Computed properties of CdCN2 (I-42d)

This crystal was modelled from ZnCN2 (I-42d) by replacing Zn by Cd.

Method
We optimised the atoms and lattice with plane-wave PBEsol in VASP, keeping the symmetry. We then ran the hybrid HSE06@PBE (GPAW) on the result. For comparison we relaxed it with the machine-learned potential PET-OMAD-S.

Computing times, on virtual CPUs of a shared Intel Xeon server
Method | k-points | One run
PBEsol (VASP) | 5×5×5 | not given
r2SCAN (VASP) | 5×5×5 | not given
HSE06@PBE (GPAW) | 3×3×3 | 5.6 min on 6 CPUs
PET-OMAD-S | n/a | under 1 s on 1 CPU
One run is the wall time to compute the 16-atom cell from scratch, at fixed geometry with those k-points, plus any analysis of its bands, orbitals and charges, which differs between methods.

The formation energy's elemental references include diamond-cubic C.

Structure
The crystal is tetragonal (I-42d). Its primitive cell in extended XYZ format, in Å:
16
Lattice="-4.867 4.867 2.8284 4.867 -4.867 2.8284 4.867 4.867 -2.8284" pbc="T T T"
C 2.434 0.724 2.121
C -0.724 2.434 3.536
C 2.434 4.143 -0.707
C 5.592 2.434 0.707
N 5.606 1.837 -0.371
N 1.837 4.128 0.371
N -0.739 3.03 2.457
N 3.03 0.739 3.2
N 5.606 3.03 1.786
N 1.837 0.739 1.043
N 7.897 -0.739 1.043
N 4.128 -3.03 1.786
Cd 2.434 5.295 2.121
Cd -0.428 7.301 0.707
Cd 0.428 2.434 0.707
Cd -2.434 4.439 2.121

Properties
Band gap (eV): PBEsol gives 2.56, HSE06@PBE gives 3.74
Formation energy (eV/atom): PBEsol gives 0.076, PET-OMAD-S gives 0.077
Volume per atom (Å³): PBEsol gives 16.75, PET-OMAD-S gives 16.56
Mean static permittivity: PBEsol gives 7.0
Bulk modulus (GPa): PBEsol gives 51, PET-OMAD-S gives 51
Harmonic-mean electron mass (m_e): PBEsol gives 0.834

In PBEsol the gap is indirect; the valence edge is mainly N p; the conduction edge is mainly N s and Cd s.

Stability
At 0 K, PBEsol finds no imaginary vibration at the zone centre. In PBEsol it is unstable against its elements.